Crystal record: Mn3NiSn2O8 (Imma)

The starting structure is that of Mn2GeO4 (Imma), with the Mn on one of its sites replaced by Ni, and Ge replaced by Sn.

VASP relaxed the atoms and the lattice in PBE+U, with PBE PAW potentials (O, Mn_pv, Ni_pv, Sn_d), a 520 eV cutoff, Gaussian smearing of 0.05 eV, U = 3.9 eV on Mn d, U = 6.2 eV on Ni d and 4×4×4 k-points along the computed cell's own vectors. r2SCAN was run once at that geometry, with no U, from the same starting spins. The spins are collinear and spin–orbit coupling is left out, so no moment has an orbital part. An atom's moment is the part within a sphere round it, so the atoms' moments needn't add up to the cell's. In a test, such moments on V to Ni lay typically 0.2 to 0.4 μB from measured ordered moments. In a test, a search of spin orders like the one below ended with antiparallel spins for three in four known antiferromagnets, and with parallel ones for seven in eight ferromagnets.

Computing times, on virtual CPUs of a shared server
Method | k-points | Work | Runs | Total CPU time
PBE+U (VASP) | 4×4×4 | 1 cell of 28 atoms, relaxed | 8 | 11 h
r2SCAN (VASP) | 4×4×4 | 1 cell of 28 atoms, fixed geometry | 1 | 2.1 h
A total includes any relaxation, mostly from another method's geometry, and further runs for band edges, spin states, other properties or references, whose cells and meshes can differ.

In a metal, r2SCAN tends to overstate moments. The PBE+U formation energy is against the pure elements, each relaxed by the same method but with no U on Mn or Ni. It includes the fitted corrections of Wang et al. (2021) that the Materials Project uses: −0.687 eV for each O, −1.668 eV for each Mn and −2.541 eV for each Ni. In a test on known compounds, such values lay typically 0.05 eV per atom from measured enthalpies, and over 0.18 in one case of ten. It doesn't show whether the crystal is stable against other compounds.

The crystal is orthorhombic (Imma). Its 28-atom cell in extended XYZ format, in Å:
28
Lattice="-3.1022 6.3611 4.4965 3.1022 -6.3611 4.4965 3.1022 6.3611 -4.4965" pbc="T T T"
O 1.643 -1.523 4.514
O 1.643 1.523 4.479
O 1.459 1.523 0.017
O -1.643 4.838 4.479
O 1.459 7.884 -0.017
O 1.459 4.838 0.017
O 1.643 4.838 4.479
O 4.745 1.523 0.017
O 3.102 0.108 2.375
O 0 6.253 2.121
O 3.102 6.253 2.375
O 0 0.108 2.121
O 0 3.181 2.029
O 3.102 3.181 2.467
O 3.102 3.181 -2.146
O 0 3.181 6.643
Mn 3.102 -3.181 4.339
Mn 0 9.542 0.158
Mn 1.551 1.678 2.248
Mn -1.551 4.683 2.248
Mn 1.551 8.039 -2.248
Mn 1.551 4.683 2.248
Ni 0 0 0
Ni 0 6.361 0
Sn 0 1.429 5.605
Sn 3.102 4.932 -1.108
Sn 3.102 -1.429 1.108
Sn 0 7.79 3.388

Spin moments in μB, in the same order of atoms:
PBE+U: 0.00 0.00 0.00 0.00 −0.02 −0.02 −0.02 −0.02 −0.01 −0.01 −0.01 −0.01 0.01 0.01 0.00 0.00 4.60 4.60 4.57 4.57 −4.58 −4.58 −1.78 −1.78 0.01 0.01 0.01 0.01
r2SCAN: 0.00 0.00 0.00 0.00 −0.03 −0.03 −0.03 −0.03 −0.02 −0.02 −0.02 −0.02 0.02 0.02 0.00 0.00 4.50 4.50 4.45 4.45 −4.46 −4.46 −1.66 −1.66 0.02 0.02 0.02 0.02

Property | Method and value
Net spin moment of the 28-atom cell | PBE+U gives 5.92 μB, r2SCAN gives 5.95 μB
Formation energy | PBE+U gives −1.877 eV/atom
Volume | PBE+U gives 12.68 Å³ per atom

In PBE+U the state given has antiparallel spins that don't cancel, and no gap or one of under 0.1 eV. Its spins started with sizes of 5 μB on Mn and 3 μB on Ni. The crystal was first relaxed from a start with parallel spins, and two other patterns of signs were then tried at that geometry. The lower lay 24 meV per atom of Mn or Ni below the first state, so it was relaxed in its turn and is the one given. The first had parallel spins, with a net moment of 33.81 μB for this cell. An order that wasn't tried may lie lower. The relaxation kept the symmetry of the atoms and their starting spins. Any distortions of under 0.02 Å were then averaged out.